Relaxed structures: Nb3CuAu2Zn6

A uniaxial stress strained Nb3CuAu2Zn6 along [010]. Positive strain is tensile. Indices refer to the conventional cell of the ordered crystal (Cmmm). On the tetragonal axes of the simpler crystal in which Au and Cu aren't told apart, [010] is of the type <110>. The atoms and the rest of the lattice relaxed, so that the only stress is the imposed one.

Nb3CuAu2Zn6 (Cmmm), relaxed in vdW-DF2 (VASP):
{"group": "Cmmm", "cell": {"a": 4.131, "b": 12.513, "c": 8.001}, "sites": [["Au", "4j", 0, 0.1563, 0.5], ["Cu", "2c", 0, 0.5, 0.5], ["Nb", "2b", 0, 0.5, 0], ["Nb", "4i", 0, 0.1669, 0], ["Zn", "4k", 0, 0, 0.253], ["Zn", "8n", 0, 0.3352, 0.2552]]}

Nb3CuAu2Zn6 (Cmmm), relaxed in HISS+SOC (our DFT code):
{"group": "Cmmm", "cell": {"a": 4.017, "b": 12.073, "c": 7.602}, "sites": [["Au", "4j", 0, 0.1612, 0.5], ["Cu", "2c", 0, 0.5, 0.5], ["Nb", "2b", 0, 0.5, 0], ["Nb", "4i", 0, 0.1661, 0], ["Zn", "4k", 0, 0, 0.2623], ["Zn", "8n", 0, 0.3356, 0.2626]]}

Nb3CuAu2Zn6 (Cmmm), relaxed in vdW-DF-cx (SIESTA):
{"group": "Cmmm", "cell": {"a": 3.983, "b": 11.942, "c": 7.635}, "sites": [["Au", "4j", 0, 0.1598, 0.5], ["Cu", "2c", 0, 0.5, 0.5], ["Nb", "2b", 0, 0.5, 0], ["Nb", "4i", 0, 0.1669, 0], ["Zn", "4k", 0, 0, 0.2602], ["Zn", "8n", 0, 0.336, 0.2615]]}

Nb3CuAu2Zn6 (Cmmm), -1.2% uniaxial strain along [010], relaxed in r2SCAN (our DFT code):
{"group": "Cmmm", "cell": {"a": 4.037, "b": 11.913, "c": 7.61}, "sites": [["Au", "4j", 0, 0.1594, 0.5], ["Cu", "2c", 0, 0.5, 0.5], ["Nb", "2b", 0, 0.5, 0], ["Nb", "4i", 0, 0.1669, 0], ["Zn", "4k", 0, 0, 0.2611], ["Zn", "8n", 0, 0.3361, 0.2637]]}

Nb3CuAu2Zn6 (Cmmm), -1.2% uniaxial strain along [010], relaxed in PBEsol (our DFT code):
{"group": "Cmmm", "cell": {"a": 4.007, "b": 11.797, "c": 7.585}, "sites": [["Au", "4j", 0, 0.16, 0.5], ["Cu", "2c", 0, 0.5, 0.5], ["Nb", "2b", 0, 0.5, 0], ["Nb", "4i", 0, 0.1669, 0], ["Zn", "4k", 0, 0, 0.2604], ["Zn", "8n", 0, 0.3361, 0.2628]]}

Nb3CuAu2Zn6 (Cmmm), -1.2% uniaxial strain along [010], relaxed in vdW-DF2 (VASP):
{"group": "Cmmm", "cell": {"a": 4.165, "b": 12.361, "c": 8.017}, "sites": [["Au", "4j", 0, 0.1565, 0.5], ["Cu", "2c", 0, 0.5, 0.5], ["Nb", "2b", 0, 0.5, 0], ["Nb", "4i", 0, 0.167, 0], ["Zn", "4k", 0, 0, 0.2524], ["Zn", "8n", 0, 0.3353, 0.2554]]}

Nb3CuAu2Zn6 (Cmmm), -1.2% uniaxial strain along [010], relaxed in HISS+SOC (our DFT code):
{"group": "Cmmm", "cell": {"a": 4.04, "b": 11.923, "c": 7.637}, "sites": [["Au", "4j", 0, 0.1611, 0.5], ["Cu", "2c", 0, 0.5, 0.5], ["Nb", "2b", 0, 0.5, 0], ["Nb", "4i", 0, 0.1662, 0], ["Zn", "4k", 0, 0, 0.2615], ["Zn", "8n", 0, 0.3357, 0.2627]]}

Nb3CuAu2Zn6 (Cmmm), -2.4% uniaxial strain along [010], relaxed in r2SCAN (our DFT code):
{"group": "Cmmm", "cell": {"a": 4.059, "b": 11.768, "c": 7.648}, "sites": [["Au", "4j", 0, 0.1594, 0.5], ["Cu", "2c", 0, 0.5, 0.5], ["Nb", "2b", 0, 0.5, 0], ["Nb", "4i", 0, 0.167, 0], ["Zn", "4k", 0, 0, 0.2604], ["Zn", "8n", 0, 0.3362, 0.2637]]}

Nb3CuAu2Zn6 (Cmmm), -2.4% uniaxial strain along [010], relaxed in PBEsol (our DFT code):
{"group": "Cmmm", "cell": {"a": 4.028, "b": 11.654, "c": 7.624}, "sites": [["Au", "4j", 0, 0.1599, 0.5], ["Cu", "2c", 0, 0.5, 0.5], ["Nb", "2b", 0, 0.5, 0], ["Nb", "4i", 0, 0.167, 0], ["Zn", "4k", 0, 0, 0.2596], ["Zn", "8n", 0, 0.3362, 0.2629]]}

Nb3CuAu2Zn6 (Cmmm), -2.4% uniaxial strain along [010], relaxed in vdW-DF2 (VASP):
{"group": "Cmmm", "cell": {"a": 4.197, "b": 12.211, "c": 8.043}, "sites": [["Au", "4j", 0, 0.1566, 0.5], ["Cu", "2c", 0, 0.5, 0.5], ["Nb", "2b", 0, 0.5, 0], ["Nb", "4i", 0, 0.1671, 0], ["Zn", "4k", 0, 0, 0.2518], ["Zn", "8n", 0, 0.3355, 0.2555]]}

Nb3CuAu2Zn6 (Cmmm), -2.4% uniaxial strain along [010], relaxed in HISS+SOC (our DFT code):
{"group": "Cmmm", "cell": {"a": 4.061, "b": 11.778, "c": 7.676}, "sites": [["Au", "4j", 0, 0.161, 0.5], ["Cu", "2c", 0, 0.5, 0.5], ["Nb", "2b", 0, 0.5, 0], ["Nb", "4i", 0, 0.1663, 0], ["Zn", "4k", 0, 0, 0.2608], ["Zn", "8n", 0, 0.3357, 0.2627]]}

Nb3CuAu2Zn6 (Cmmm), -3.6% uniaxial strain along [010], relaxed in r2SCAN (our DFT code):
{"group": "Cmmm", "cell": {"a": 4.08, "b": 11.624, "c": 7.69}, "sites": [["Au", "4j", 0, 0.1594, 0.5], ["Cu", "2c", 0, 0.5, 0.5], ["Nb", "2b", 0, 0.5, 0], ["Nb", "4i", 0, 0.1672, 0], ["Zn", "4k", 0, 0, 0.2595], ["Zn", "8n", 0, 0.3363, 0.2636]]}

Nb3CuAu2Zn6 (Cmmm), -3.6% uniaxial strain along [010], relaxed in PBEsol (our DFT code):
{"group": "Cmmm", "cell": {"a": 4.048, "b": 11.51, "c": 7.666}, "sites": [["Au", "4j", 0, 0.1598, 0.5], ["Cu", "2c", 0, 0.5, 0.5], ["Nb", "2b", 0, 0.5, 0], ["Nb", "4i", 0, 0.1671, 0], ["Zn", "4k", 0, 0, 0.2588], ["Zn", "8n", 0, 0.3363, 0.2628]]}

Nb3CuAu2Zn6 (Cmmm), -3.6% uniaxial strain along [010], relaxed in vdW-DF2 (VASP):
{"group": "Cmmm", "cell": {"a": 4.228, "b": 12.061, "c": 8.075}, "sites": [["Au", "4j", 0, 0.1568, 0.5], ["Cu", "2c", 0, 0.5, 0.5], ["Nb", "2b", 0, 0.5, 0], ["Nb", "4i", 0, 0.1672, 0], ["Zn", "4k", 0, 0, 0.2512], ["Zn", "8n", 0, 0.3356, 0.2554]]}

Nb3CuAu2Zn6 (Cmmm), -3.6% uniaxial strain along [010], relaxed in r2SCAN+SOC (our DFT code):
{"group": "Cmmm", "cell": {"a": 4.075, "b": 11.624, "c": 7.68}, "sites": [["Au", "4j", 0, 0.1597, 0.5], ["Cu", "2c", 0, 0.5, 0.5], ["Nb", "2b", 0, 0.5, 0], ["Nb", "4i", 0, 0.167, 0], ["Zn", "4k", 0, 0, 0.2603], ["Zn", "8n", 0, 0.3362, 0.2641]]}

Nb3CuAu2Zn6 (Cmmm), -3.6% uniaxial strain along [010], relaxed in HISS+SOC (our DFT code):
{"group": "Cmmm", "cell": {"a": 4.08, "b": 11.634, "c": 7.723}, "sites": [["Au", "4j", 0, 0.1608, 0.5], ["Cu", "2c", 0, 0.5, 0.5], ["Nb", "2b", 0, 0.5, 0], ["Nb", "4i", 0, 0.1665, 0], ["Zn", "4k", 0, 0, 0.2598], ["Zn", "8n", 0, 0.3356, 0.2625]]}

Nb3CuAu2Zn6 (Cmmm), -3.6% uniaxial strain along [010], relaxed in HSE06 (our DFT code):
{"group": "Cmmm", "cell": {"a": 4.092, "b": 11.636, "c": 7.784}, "sites": [["Au", "4j", 0, 0.1599, 0.5], ["Cu", "2c", 0, 0.5, 0.5], ["Nb", "2b", 0, 0.5, 0], ["Nb", "4i", 0, 0.1668, 0], ["Zn", "4k", 0, 0, 0.2582], ["Zn", "8n", 0, 0.3356, 0.2616]]}

Nb3CuAu2Zn6 (Cmmm), -3.6% uniaxial strain along [010], relaxed in vdW-DF-cx (SIESTA):
{"group": "Cmmm", "cell": {"a": 4.056, "b": 11.512, "c": 7.736}, "sites": [["Au", "4j", 0, 0.1596, 0.5], ["Cu", "2c", 0, 0.5, 0.5], ["Nb", "2b", 0, 0.5, 0], ["Nb", "4i", 0, 0.1673, 0], ["Zn", "4k", 0, 0, 0.2576], ["Zn", "8n", 0, 0.3362, 0.2615]]}

Nb3CuAu2Zn6 (Cmmm), -3.6% uniaxial strain along [010], other dimensions held, relaxed in r2SCAN (our DFT code):
{"group": "Cmmm", "cell": {"a": 4.014, "b": 11.624, "c": 7.576}, "sites": [["Au", "4j", 0, 0.1598, 0.5], ["Cu", "2c", 0, 0.5, 0.5], ["Nb", "2b", 0, 0.5, 0], ["Nb", "4i", 0, 0.1671, 0], ["Zn", "4k", 0, 0, 0.2606], ["Zn", "8n", 0, 0.3364, 0.2639]]}

Nb3CuAu2Zn6 (Cmmm), -3.6% uniaxial strain along [010], other dimensions held, relaxed in PBEsol (our DFT code):
{"group": "Cmmm", "cell": {"a": 3.984, "b": 11.51, "c": 7.552}, "sites": [["Au", "4j", 0, 0.1601, 0.5], ["Cu", "2c", 0, 0.5, 0.5], ["Nb", "2b", 0, 0.5, 0], ["Nb", "4i", 0, 0.1671, 0], ["Zn", "4k", 0, 0, 0.2597], ["Zn", "8n", 0, 0.3364, 0.263]]}

Nb3CuAu2Zn6 (Cmmm), -3.6% uniaxial strain along [010], other dimensions held, relaxed in vdW-DF2 (VASP):
{"group": "Cmmm", "cell": {"a": 4.131, "b": 12.061, "c": 8.002}, "sites": [["Au", "4j", 0, 0.1574, 0.5], ["Cu", "2c", 0, 0.5, 0.5], ["Nb", "2b", 0, 0.5, 0], ["Nb", "4i", 0, 0.1671, 0], ["Zn", "4k", 0, 0, 0.2528], ["Zn", "8n", 0, 0.3356, 0.2562]]}

Nb3CuAu2Zn6 (Cmmm), -3.6% uniaxial strain along [010], other dimensions held, relaxed in HISS+SOC (our DFT code):
{"group": "Cmmm", "cell": {"a": 4.016, "b": 11.634, "c": 7.608}, "sites": [["Au", "4j", 0, 0.161, 0.5], ["Cu", "2c", 0, 0.5, 0.5], ["Nb", "2b", 0, 0.5, 0], ["Nb", "4i", 0, 0.1664, 0], ["Zn", "4k", 0, 0, 0.261], ["Zn", "8n", 0, 0.3359, 0.263]]}
